Relaxed structures: MoSeTe

In MoSeTe, a fraction x of the Mo atoms was replaced by W. Every composition used one cell of 9 atoms with 3 of these sites, and the atoms and the lattice relaxed.

Mo2WSe3Te3 (Cm), relaxed in PBE+D3(BJ):
{"group": "Cm", "cell": {"a": 5.88, "b": 10.184, "c": 6.852, "beta": 106.62}, "sites": [["Mo", "4b", 0.3377, 0.3333, 0.0131], ["Se", "2a", 0.0867, 0, 0.2597], ["Se", "4b", 0.0865, 0.3334, 0.2596], ["Te", "2a", 0.4086, 0.5, 0.7277], ["Te", "4b", 0.4096, 0.167, 0.7277], ["W", "2a", 0.3382, 0, 0.0148]]}

MoW2Se3Te3 (Cm), relaxed in PBE+D3(BJ):
{"group": "Cm", "cell": {"a": 5.88, "b": 10.183, "c": 6.87, "beta": 106.57}, "sites": [["Mo", "2a", 0.1709, 0.5, 0.0126], ["Se", "2a", 0.4197, 0, 0.2594], ["Se", "4b", 0.4199, 0.3333, 0.2595], ["Te", "2a", 0.2434, 0, 0.728], ["Te", "4b", 0.2423, 0.3337, 0.7279], ["W", "4b", 0.1713, 0.1667, 0.0141]]}

WSeTe (R3m), relaxed in r2SCAN+D3(BJ):
{"group": "R3m", "cell": {"a": 3.416, "c": 20.377}, "sites": [["Se", "3a", 0, 0, 0.5836], ["Te", "3a", 0, 0, 0.7537], ["W", "3a", 0, 0, 0.3291]]}
